Relaxed structures: K2CuPbN6O12

One point defect at a time was put into K2CuPbN6O12: K vacancy; Pb-on-K antisite. The perfect cell has 44 atoms. Its lattice was held, and the atoms relaxed.

K2CuPbN6O12 (Fmmm), spin-polarized, relaxed in PBEsol:
{"group": "Fmmm", "cell": {"a": 10.615, "b": 10.615, "c": 10.615}, "sites": [["Cu", "4b", 0, 0, 0.5], ["K", "8f", 0.25, 0.25, 0.25], ["N", "8g", 0.1993, 0, 0.5], ["N", "8h", 0, 0.1993, 0.5], ["N", "8i", 0, 0, 0.3004], ["O", "16m", 0, 0.1006, 0.2399], ["O", "16n", 0.2402, 0, 0.1006], ["O", "16o", 0.1006, 0.2403, 0], ["Pb", "4a", 0, 0, 0]]}

A neutral K vacancy in K2CuPbN6O12 (Fmmm), 44-atom cell, spin-polarized, relaxed in PBEsol:
{"group": "C222", "cell": {"a": 10.615, "b": 10.615, "c": 10.615}, "sites": [["Cu", "4k", 0.25, 0.25, 0.2494], ["K", "2a", 0, 0, 0], ["K", "2b", 0, 0.5, 0], ["K", "2d", 0, 0, 0.5], ["N", "4k", 0.25, 0.25, 0.0503], ["N", "4k", 0.25, 0.25, 0.4463], ["N", "8l", 0.052, 0.2499, 0.2477], ["N", "8l", 0.2487, 0.0504, 0.2437], ["O", "8l", 0.0058, 0.2575, 0.8542], ["O", "8l", 0.0087, 0.2409, 0.6537], ["O", "8l", 0.1477, 0.0086, 0.7483], ["O", "8l", 0.152, 0.4905, 0.7666], ["O", "8l", 0.2274, 0.152, 0.5053], ["O", "8l", 0.2393, 0.15, 0.9906], ["Pb", "4k", 0.25, 0.25, 0.7451]]}

A neutral K vacancy in K2CuPbN6O12 (Fmmm), 44-atom cell, spin-polarized, relaxed in r2SCAN:
{"group": "C222", "cell": {"a": 10.618, "b": 10.618, "c": 10.618}, "sites": [["Cu", "4k", 0.25, 0.25, 0.2494], ["K", "2a", 0, 0, 0], ["K", "2b", 0, 0.5, 0], ["K", "2d", 0, 0, 0.5], ["N", "4k", 0.25, 0.25, 0.0518], ["N", "4k", 0.25, 0.25, 0.4445], ["N", "8l", 0.0544, 0.2489, 0.2478], ["N", "8l", 0.249, 0.0468, 0.2432], ["O", "8l", 0.0033, 0.2549, 0.854], ["O", "8l", 0.0061, 0.2411, 0.6536], ["O", "8l", 0.148, 0.0125, 0.7503], ["O", "8l", 0.1519, 0.4868, 0.7661], ["O", "8l", 0.2287, 0.1519, 0.5032], ["O", "8l", 0.2427, 0.1499, 0.9923], ["Pb", "4k", 0.25, 0.25, 0.7448]]}

A neutral Pb-on-K antisite in K2CuPbN6O12 (Fmmm), 44-atom cell, spin-polarized, relaxed in PBEsol:
44
Lattice="5.3073 -5.3073 0 5.3073 5.3073 0 0 0 10.6146" pbc="T T T"
O 2.562 -1.055 0.007
N 3.207 0.012 0.022
O 2.571 1.081 0.041
N 5.37 2.115 0.02
O 8.065 -1.074 0.114
Pb 5.309 5.281 0.064
O 5.249 -2.74 1.002
O 5.307 2.752 1.093
N 5.326 0.002 2.108
O 9.536 -0.007 2.561
O 1.054 0.092 2.597
K 2.78 2.668 2.565
K 2.64 -2.63 2.722
O 4.256 0.082 2.741
O 6.386 -0.049 2.763
N 5.284 -5.221 3.23
O 5.046 -2.557 4.247
O 5.302 2.54 4.243
O 2.739 -1.006 5.111
N 5.498 -3.183 5.211
Cu 10.534 -0.063 5.27
Pb 5.291 0.048 5.258
N 5.421 3.199 5.304
O 7.836 -1.154 5.415
O 7.852 0.979 5.36
N 8.502 -0.082 5.474
N 2.101 -0.051 5.568
O 2.769 1.067 5.579
O 5.51 -2.503 6.323
O 5.4 2.553 6.376
N 5.221 -5.068 7.464
Pb 7.525 -2.945 7.52
O 6.315 -0.038 7.827
O 4.184 0.053 7.836
K 7.81 2.573 8.018
O 9.57 -0.178 8.121
O 1.027 0.309 8.121
N 5.255 0.058 8.478
O 5.352 -2.746 9.487
O 5.451 2.763 9.579
O 8.074 1.048 10.506
N 5.323 -2.099 10.557
Cu 5.313 -0.001 10.596
N 7.43 -0.016 10.594

A neutral Pb-on-K antisite in K2CuPbN6O12 (Fmmm), 44-atom cell, spin-polarized, relaxed in r2SCAN:
44
Lattice="5.3089 -5.3089 0 5.3089 5.3089 0 0 0 10.6178" pbc="T T T"
N 3.154 0.009 0.02
N 5.343 2.033 0.008
O 8.101 -1.076 0.091
O 2.512 1.074 0.05
Pb 5.303 5.281 0.069
O 5.28 -2.665 1.021
O 5.302 2.663 1.08
N 5.325 0 2.136
O 9.546 -0.023 2.56
O 1.058 0.074 2.589
K 2.726 2.656 2.596
K 7.942 2.658 2.705
O 6.386 -0.026 2.79
O 4.255 0.064 2.77
N 5.292 -5.236 3.226
O 5.088 -2.549 4.243
O 5.331 2.541 4.259
O 2.742 -1.031 5.142
N 5.525 -3.178 5.21
Cu 10.555 -0.057 5.277
Pb 5.299 0.042 5.251
N 5.41 3.198 5.323
O 7.849 -1.14 5.387
O 7.869 0.991 5.364
N 8.515 -0.068 5.472
O 2.78 1.058 5.534
N 2.112 -0.064 5.572
O 5.562 -2.501 6.316
O 5.308 2.553 6.393
N 5.235 -5.036 7.482
Pb 7.639 -2.942 7.482
O 4.179 0.024 7.799
O 6.311 -0.022 7.799
K 7.859 2.602 8.012
O 9.586 -0.147 8.137
O 1.034 0.352 8.138
N 5.25 0.033 8.447
O 5.278 -2.652 9.506
O 5.408 2.67 9.569
N 5.292 -2.025 10.579
O 2.507 -1.057 10.616
Cu 5.313 0.002 10.604
N 7.462 -0.017 10.594
O 8.11 1.051 10.555
